Relaxed structures: HfZrS2Se2

One point defect at a time was put into HfZrS2Se2: Hf vacancy (next to 2 S and 4 Se); Hf interstitial. The perfect cell has 24 atoms. Its lattice was held, and the atoms relaxed.

A neutral Hf vacancy (next to 2 S and 4 Se) in HfZrS2Se2 (P2/m), 24-atom cell, relaxed in r2SCAN+D3(BJ):
23
Lattice="-6.4134 3.7093 -0.0657 6.4134 3.7093 0.0657 -0.1264 3.7093 -12.1179" pbc="T T T"
Zr -0.117 3.707 -12.09
Zr -3.328 5.56 -12.13
Zr -0.117 7.414 -12.09
Zr -3.321 9.27 -12.139
S -1.212 5.56 -10.693
S -1.209 9.27 -10.688
Se -4.398 7.415 -10.532
Se 2.016 7.415 -10.466
S 0.62 9.27 -7.722
S 0.482 5.56 -7.638
Se -2.61 7.614 -7.156
Se 3.804 7.216 -7.09
Hf -4.016 5.56 -6.21
Hf -0.21 3.86 -6.053
Hf -0.21 7.26 -6.053
Se 2.564 4.06 -5.019
Se 2.564 7.06 -5.019
S 0.18 1.851 -4.526
S -0.863 5.56 -4.455
Se -2.107 3.701 -1.623
Se 4.306 3.71 -1.557
S 1.099 1.851 -1.352
S 1.095 5.56 -1.388

A neutral Hf vacancy (next to 2 S and 4 Se) in HfZrS2Se2 (P2/m), 24-atom cell, relaxed in rVV10:
23
Lattice="-6.474 3.7448 -0.0731 6.474 3.7448 0.0731 -0.1417 3.7448 -12.1083" pbc="T T T"
Zr -0.137 3.742 -12.082
Zr -3.379 5.614 -12.117
Zr -0.137 7.485 -12.082
S -1.239 5.614 -10.667
S -1.242 9.358 -10.666
Se -4.455 7.488 -10.498
Se 2.019 7.484 -10.425
S 0.616 9.358 -7.741
S 0.491 5.614 -7.645
Se -2.631 7.692 -7.19
Se 3.843 7.28 -7.117
Hf -4.057 5.614 -6.229
Hf -0.224 3.899 -6.04
Hf -0.224 7.328 -6.04
Se 2.59 4.09 -4.971
Se 2.59 7.137 -4.971
S 0.149 1.869 -4.499
S -0.865 5.614 -4.416
Se -2.127 3.733 -1.661
Se 4.347 3.749 -1.588
S 1.107 1.869 -1.367
S 1.108 5.614 -1.403
Zr -3.227 5.614 -0.038

A neutral Hf interstitial in HfZrS2Se2 (P2/m), 24-atom cell, relaxed in r2SCAN+D3(BJ):
25
Lattice="-6.4134 3.7093 -0.0657 6.4134 3.7093 0.0657 -0.1264 3.7093 -12.1179" pbc="T T T"
S -1.274 5.564 -10.67
S -1.276 9.273 -10.718
Se 1.913 7.369 -10.457
Se -4.5 7.468 -10.523
Hf -3.303 5.564 -9.124
Se -2.104 3.659 -7.678
Se -2.104 7.469 -7.678
S -5.33 5.564 -7.528
S 1.088 5.564 -7.437
Hf 0.029 3.757 -6
Hf -3.196 5.564 -6.033
Hf 3.147 5.564 -5.951
Hf 0.029 7.37 -6
S -1.076 5.564 -4.624
S 5.333 5.564 -4.65
Se 2.116 3.704 -4.39
Se 2.116 7.424 -4.39
Se -2.176 3.705 -1.7
Se 4.238 3.714 -1.634
S 1.008 5.564 -1.468
S 1.016 1.855 -1.384
Zr -0.091 3.756 -0.062
Zr -3.214 5.564 -0.11
Zr -0.091 7.372 -0.062
Zr 3.134 5.564 -0.019

A neutral Hf interstitial in HfZrS2Se2 (P2/m), 24-atom cell, relaxed in rVV10:
25
Lattice="-6.474 3.7448 -0.0731 6.474 3.7448 0.0731 -0.1417 3.7448 -12.1083" pbc="T T T"
S -1.297 5.617 -10.676
S -1.302 9.362 -10.715
Se -4.564 7.548 -10.514
Se 1.91 7.431 -10.441
Hf -3.344 5.617 -9.121
Se -2.123 3.684 -7.684
Se -2.123 7.55 -7.684
S -5.39 5.617 -7.519
S 1.091 5.617 -7.429
Hf 0.023 3.794 -5.97
Hf -3.231 5.617 -5.997
Hf 0.023 7.441 -5.97
Hf 3.166 5.617 -5.917
S -1.095 5.617 -4.578
S 5.373 5.617 -4.597
Se 2.122 3.738 -4.326
Se 2.122 7.496 -4.326
Se -2.189 3.741 -1.756
Se 4.285 3.749 -1.683
S 1.019 5.617 -1.508
S 1.029 1.872 -1.42
Zr -0.092 3.792 -0.086
Zr -3.241 5.617 -0.138
Zr 3.161 5.617 -0.052
Zr -0.092 7.442 -0.086
